Relaxed structures: AgCuZnSnSe4

In AgCuZnSnSe4, one Sn atom in 4 was replaced by Ge, Hf or Bi. All runs used one cell of 32 atoms, in which the atoms and the lattice relaxed.

AgCuZnSnSe4 (I-4), relaxed in r2SCAN+D3(BJ)-ATM+SOC:
{"group": "I-4", "cell": {"a": 5.813, "c": 11.523}, "sites": [["Ag", "2a", 0, 0, 0], ["Cu", "2d", 0, 0.5, 0.75], ["Se", "8g", 0.226, 0.2492, 0.6274], ["Sn", "2c", 0, 0.5, 0.25], ["Zn", "2b", 0, 0, 0.5]]}

AgCuZnSnSe4 (I-4), relaxed in r2SCANh:
{"group": "I-4", "cell": {"a": 5.832, "c": 11.576}, "sites": [["Ag", "2a", 0, 0, 0], ["Cu", "2d", 0, 0.5, 0.75], ["Se", "8g", 0.2281, 0.2465, 0.6279], ["Sn", "2c", 0, 0.5, 0.25], ["Zn", "2b", 0, 0, 0.5]]}

AgCuZnSnSe4 (I-4), relaxed in HSE06:
{"group": "I-4", "cell": {"a": 5.866, "c": 11.634}, "sites": [["Ag", "2a", 0, 0, 0], ["Cu", "2d", 0, 0.5, 0.75], ["Se", "8g", 0.2307, 0.2449, 0.628], ["Sn", "2c", 0, 0.5, 0.25], ["Zn", "2b", 0, 0, 0.5]]}

Ge substituting for Sn in AgCuZnSnSe4 (I-4), 1 in 4, relaxed in r2SCAN:
{"group": "I-4", "cell": {"a": 8.216, "c": 23.062}, "sites": [["Ag", "8g", 0.2439, 0.2506, 0.8738], ["Cu", "4e", 0, 0, 0.2502], ["Cu", "4f", 0, 0.5, 0.0028], ["Ge", "2d", 0, 0.5, 0.75], ["Se", "8g", 0.0109, 0.2638, 0.5604], ["Se", "8g", 0.0112, 0.7614, 0.3116], ["Se", "8g", 0.0127, 0.7477, 0.807], ["Se", "8g", 0.0144, 0.2584, 0.0633], ["Sn", "2a", 0, 0, 0], ["Sn", "2b", 0, 0, 0.5], ["Sn", "2c", 0, 0.5, 0.25], ["Zn", "8g", 0.2443, 0.2533, 0.6265]]}

Ge substituting for Sn in AgCuZnSnSe4 (I-4), 1 in 4, relaxed in PBEsol:
{"group": "I-4", "cell": {"a": 8.146, "c": 22.914}, "sites": [["Ag", "8g", 0.2446, 0.251, 0.8738], ["Cu", "4e", 0, 0, 0.2499], ["Cu", "4f", 0, 0.5, 0.0028], ["Ge", "2d", 0, 0.5, 0.75], ["Se", "8g", 0.0092, 0.267, 0.561], ["Se", "8g", 0.0094, 0.7645, 0.3121], ["Se", "8g", 0.0106, 0.7512, 0.8077], ["Se", "8g", 0.012, 0.2616, 0.0639], ["Sn", "2a", 0, 0, 0], ["Sn", "2b", 0, 0, 0.5], ["Sn", "2c", 0, 0.5, 0.25], ["Zn", "8g", 0.245, 0.2534, 0.6264]]}

Ge substituting for Sn in AgCuZnSnSe4 (I-4), 1 in 4, relaxed in r2SCANh:
{"group": "I-4", "cell": {"a": 8.208, "c": 23.049}, "sites": [["Ag", "8g", 0.2443, 0.2509, 0.8738], ["Cu", "4e", 0, 0, 0.2502], ["Cu", "4f", 0, 0.5, 0.0029], ["Ge", "2d", 0, 0.5, 0.75], ["Se", "8g", 0.0111, 0.2619, 0.5602], ["Se", "8g", 0.0115, 0.7595, 0.3114], ["Se", "8g", 0.0127, 0.7454, 0.8068], ["Se", "8g", 0.0145, 0.2563, 0.0632], ["Sn", "2a", 0, 0, 0], ["Sn", "2b", 0, 0, 0.5], ["Sn", "2c", 0, 0.5, 0.25], ["Zn", "8g", 0.2443, 0.2534, 0.6265]]}

Ge substituting for Sn in AgCuZnSnSe4 (I-4), 1 in 4, relaxed in HSE06:
{"group": "I-4", "cell": {"a": 8.26, "c": 23.155}, "sites": [["Ag", "8g", 0.2448, 0.251, 0.8738], ["Cu", "4e", 0, 0, 0.2504], ["Cu", "4f", 0, 0.5, 0.0028], ["Ge", "2d", 0, 0.5, 0.75], ["Se", "8g", 0.0107, 0.2596, 0.5602], ["Se", "8g", 0.0112, 0.7573, 0.3113], ["Se", "8g", 0.012, 0.7434, 0.8069], ["Se", "8g", 0.0139, 0.2543, 0.0631], ["Sn", "2a", 0, 0, 0], ["Sn", "2b", 0, 0, 0.5], ["Sn", "2c", 0, 0.5, 0.25], ["Zn", "8g", 0.2446, 0.2534, 0.6264]]}

Hf substituting for Sn in AgCuZnSnSe4 (I-4), 1 in 4, relaxed in r2SCAN:
{"group": "I-4", "cell": {"a": 8.258, "c": 23.084}, "sites": [["Ag", "8g", 0.2387, 0.256, 0.872], ["Cu", "4e", 0, 0, 0.2517], ["Cu", "4f", 0, 0.5, 0.0001], ["Hf", "2d", 0, 0.5, 0.75], ["Se", "8g", 0.0048, 0.2612, 0.0616], ["Se", "8g", 0.0092, 0.7603, 0.3119], ["Se", "8g", 0.0148, 0.2612, 0.5613], ["Se", "8g", 0.0237, 0.7577, 0.8089], ["Sn", "2a", 0, 0, 0], ["Sn", "2b", 0, 0, 0.5], ["Sn", "2c", 0, 0.5, 0.25], ["Zn", "8g", 0.2446, 0.2545, 0.1236]]}

Hf substituting for Sn in AgCuZnSnSe4 (I-4), 1 in 4, relaxed in PBEsol:
{"group": "I-4", "cell": {"a": 8.181, "c": 22.908}, "sites": [["Ag", "8g", 0.2358, 0.2591, 0.871], ["Cu", "4e", 0, 0, 0.2519], ["Cu", "4f", 0, 0.5, 0.0007], ["Hf", "2d", 0, 0.5, 0.75], ["Se", "8g", 0.0005, 0.7363, 0.0626], ["Se", "8g", 0.0066, 0.7631, 0.3126], ["Se", "8g", 0.0136, 0.2649, 0.5617], ["Se", "8g", 0.025, 0.7602, 0.8088], ["Sn", "2a", 0, 0, 0], ["Sn", "2b", 0, 0, 0.5], ["Sn", "2c", 0, 0.5, 0.25], ["Zn", "8g", 0.2432, 0.2557, 0.1231]]}

Hf substituting for Sn in AgCuZnSnSe4 (I-4), 1 in 4, relaxed in r2SCANh:
{"group": "I-4", "cell": {"a": 8.251, "c": 23.096}, "sites": [["Ag", "8g", 0.2401, 0.2544, 0.8724], ["Cu", "4e", 0, 0, 0.2514], ["Cu", "4f", 0, 0.5, 0.5004], ["Hf", "2d", 0, 0.5, 0.75], ["Se", "8g", 0.0059, 0.2596, 0.0611], ["Se", "8g", 0.0097, 0.7583, 0.3116], ["Se", "8g", 0.0145, 0.2589, 0.5613], ["Se", "8g", 0.0231, 0.7565, 0.8093], ["Sn", "2a", 0, 0, 0], ["Sn", "2b", 0, 0, 0.5], ["Sn", "2c", 0, 0.5, 0.25], ["Zn", "8g", 0.2447, 0.2544, 0.1236]]}

Hf substituting for Sn in AgCuZnSnSe4 (I-4), 1 in 4, relaxed in HSE06:
{"group": "I-4", "cell": {"a": 8.301, "c": 23.22}, "sites": [["Ag", "8g", 0.2417, 0.2537, 0.8727], ["Cu", "4e", 0, 0, 0.251], ["Cu", "4f", 0, 0.5, 0.5006], ["Hf", "2d", 0, 0.5, 0.75], ["Se", "8g", 0.0061, 0.2576, 0.0609], ["Se", "8g", 0.0097, 0.7563, 0.3114], ["Se", "8g", 0.0138, 0.2566, 0.5613], ["Se", "8g", 0.0217, 0.7548, 0.8095], ["Sn", "2a", 0, 0, 0], ["Sn", "2b", 0, 0, 0.5], ["Sn", "2c", 0, 0.5, 0.25], ["Zn", "8g", 0.245, 0.2541, 0.1237]]}

Bi substituting for Sn in AgCuZnSnSe4 (I-4), 1 in 4, relaxed in r2SCAN:
{"group": "I-4", "cell": {"a": 8.3, "c": 23.203}, "sites": [["Ag", "8g", 0.2471, 0.7484, 0.6248], ["Bi", "2d", 0, 0.5, 0.75], ["Cu", "4e", 0, 0, 0.2507], ["Cu", "4f", 0, 0.5, 0.5031], ["Se", "8g", 0.007, 0.2649, 0.0588], ["Se", "8g", 0.0123, 0.7595, 0.3118], ["Se", "8g", 0.0144, 0.7793, 0.8147], ["Se", "8g", 0.0166, 0.2586, 0.5624], ["Sn", "2a", 0, 0, 0], ["Sn", "2b", 0, 0, 0.5], ["Sn", "2c", 0, 0.5, 0.25], ["Zn", "8g", 0.2401, 0.2522, 0.1236]]}

Bi substituting for Sn in AgCuZnSnSe4 (I-4), 1 in 4, relaxed in PBEsol:
{"group": "I-4", "cell": {"a": 8.221, "c": 23.055}, "sites": [["Ag", "8g", 0.2466, 0.748, 0.6249], ["Bi", "2d", 0, 0.5, 0.75], ["Cu", "4e", 0, 0, 0.2519], ["Cu", "4f", 0, 0.5, 0.5026], ["Se", "8g", 0.0047, 0.2674, 0.0597], ["Se", "8g", 0.0103, 0.7623, 0.3126], ["Se", "8g", 0.0123, 0.7815, 0.8147], ["Se", "8g", 0.0147, 0.2622, 0.5629], ["Sn", "2a", 0, 0, 0], ["Sn", "2b", 0, 0, 0.5], ["Sn", "2c", 0, 0.5, 0.25], ["Zn", "8g", 0.2406, 0.2516, 0.1237]]}

Bi substituting for Sn in AgCuZnSnSe4 (I-4), 1 in 4, relaxed in r2SCAN+D3(BJ)-ATM+SOC:
{"group": "I-4", "cell": {"a": 8.262, "c": 23.095}, "sites": [["Ag", "8g", 0.2471, 0.7485, 0.6247], ["Bi", "2d", 0, 0.5, 0.75], ["Cu", "4e", 0, 0, 0.2511], ["Cu", "4f", 0, 0.5, 0.5034], ["Se", "8g", 0.0066, 0.2655, 0.0588], ["Se", "8g", 0.0122, 0.7597, 0.312], ["Se", "8g", 0.0139, 0.7808, 0.8148], ["Se", "8g", 0.0168, 0.2588, 0.5626], ["Sn", "2a", 0, 0, 0], ["Sn", "2b", 0, 0, 0.5], ["Sn", "2c", 0, 0.5, 0.25], ["Zn", "8g", 0.2396, 0.2519, 0.1237]]}
